Relaxed structures: Y2Sc2InGa2N7

In Y2Sc2InGa2N7, every Y atom was replaced by Al, La or Lu. Each began in the structure of Y2Sc2InGa2N7, and the atoms and the lattice relaxed within its symmetry.

Al2Sc2InGa2N7 (Imm2), unstable to distortion according to a learned potential, relaxed in PBEsol:
{"group": "Imm2", "cell": {"a": 3.05, "b": 4.367, "c": 21.374}, "sites": [["Al", "2a", 0, 0, 0.2871], ["Al", "2a", 0, 0, 0.9973], ["Ga", "2a", 0, 0, 0.1456], ["Ga", "2a", 0, 0, 0.4271], ["In", "2a", 0, 0, 0.5697], ["N", "2b", 0, 0.5, 0.1448], ["N", "2b", 0, 0.5, 0.2881], ["N", "2b", 0, 0.5, 0.4347], ["N", "2b", 0, 0.5, 0.5691], ["N", "2b", 0, 0.5, 0.7176], ["N", "2b", 0, 0.5, 0.8523], ["N", "2b", 0, 0.5, 0.991], ["Sc", "2a", 0, 0, 0.716], ["Sc", "2a", 0, 0, 0.8597]]}

La2Sc2InGa2N7 (Imm2), unstable to distortion according to a learned potential, relaxed in PBEsol:
{"group": "Imm2", "cell": {"a": 3.23, "b": 4.89, "c": 22.883}, "sites": [["Ga", "2a", 0, 0, 0.1457], ["Ga", "2a", 0, 0, 0.4254], ["In", "2a", 0, 0, 0.576], ["La", "2a", 0, 0, 0.0027], ["La", "2a", 0, 0, 0.2854], ["N", "2b", 0, 0.5, 0.1443], ["N", "2b", 0, 0.5, 0.2803], ["N", "2b", 0, 0.5, 0.4183], ["N", "2b", 0, 0.5, 0.5847], ["N", "2b", 0, 0.5, 0.7057], ["N", "2b", 0, 0.5, 0.8685], ["N", "2b", 0, 0.5, 0.9954], ["Sc", "2a", 0, 0, 0.7089], ["Sc", "2a", 0, 0, 0.8586]]}

Lu2Sc2InGa2N7 (Imm2), relaxed in PBEsol:
{"group": "Imm2", "cell": {"a": 3.177, "b": 4.595, "c": 22.029}, "sites": [["Ga", "2a", 0, 0, 0.1452], ["Ga", "2a", 0, 0, 0.4262], ["In", "2a", 0, 0, 0.5726], ["Lu", "2a", 0, 0, 0.0004], ["Lu", "2a", 0, 0, 0.2856], ["N", "2b", 0, 0.5, 0.1444], ["N", "2b", 0, 0.5, 0.2852], ["N", "2b", 0, 0.5, 0.4268], ["N", "2b", 0, 0.5, 0.5789], ["N", "2b", 0, 0.5, 0.7108], ["N", "2b", 0, 0.5, 0.8607], ["N", "2b", 0, 0.5, 0.9932], ["Sc", "2a", 0, 0, 0.7116], ["Sc", "2a", 0, 0, 0.8585]]}

La2Sc2InGa2N7 (Imm2), held on the lattice of Y2Sc2InGa2N7, relaxed in r2SCAN:
{"group": "Imm2", "cell": {"a": 3.208, "b": 4.692, "c": 22.325}, "sites": [["Ga", "2a", 0, 0, 0.1464], ["Ga", "2a", 0, 0, 0.4263], ["In", "2a", 0, 0, 0.5755], ["La", "2a", 0, 0, 0.0037], ["La", "2a", 0, 0, 0.2869], ["N", "2b", 0, 0.5, 0.1429], ["N", "2b", 0, 0.5, 0.2785], ["N", "2b", 0, 0.5, 0.4182], ["N", "2b", 0, 0.5, 0.5851], ["N", "2b", 0, 0.5, 0.7054], ["N", "2b", 0, 0.5, 0.8695], ["N", "2b", 0, 0.5, 0.9942], ["Sc", "2a", 0, 0, 0.7084], ["Sc", "2a", 0, 0, 0.8589]]}

La2Sc2InGa2N7 (Imm2), held on the lattice of Y2Sc2InGa2N7, relaxed in PBEsol:
{"group": "Imm2", "cell": {"a": 3.198, "b": 4.669, "c": 22.194}, "sites": [["Ga", "2a", 0, 0, 0.1469], ["Ga", "2a", 0, 0, 0.4263], ["In", "2a", 0, 0, 0.5754], ["La", "2a", 0, 0, 0.0043], ["La", "2a", 0, 0, 0.2873], ["N", "2b", 0, 0.5, 0.1429], ["N", "2b", 0, 0.5, 0.278], ["N", "2b", 0, 0.5, 0.4183], ["N", "2b", 0, 0.5, 0.5851], ["N", "2b", 0, 0.5, 0.706], ["N", "2b", 0, 0.5, 0.8688], ["N", "2b", 0, 0.5, 0.9931], ["Sc", "2a", 0, 0, 0.7087], ["Sc", "2a", 0, 0, 0.8588]]}
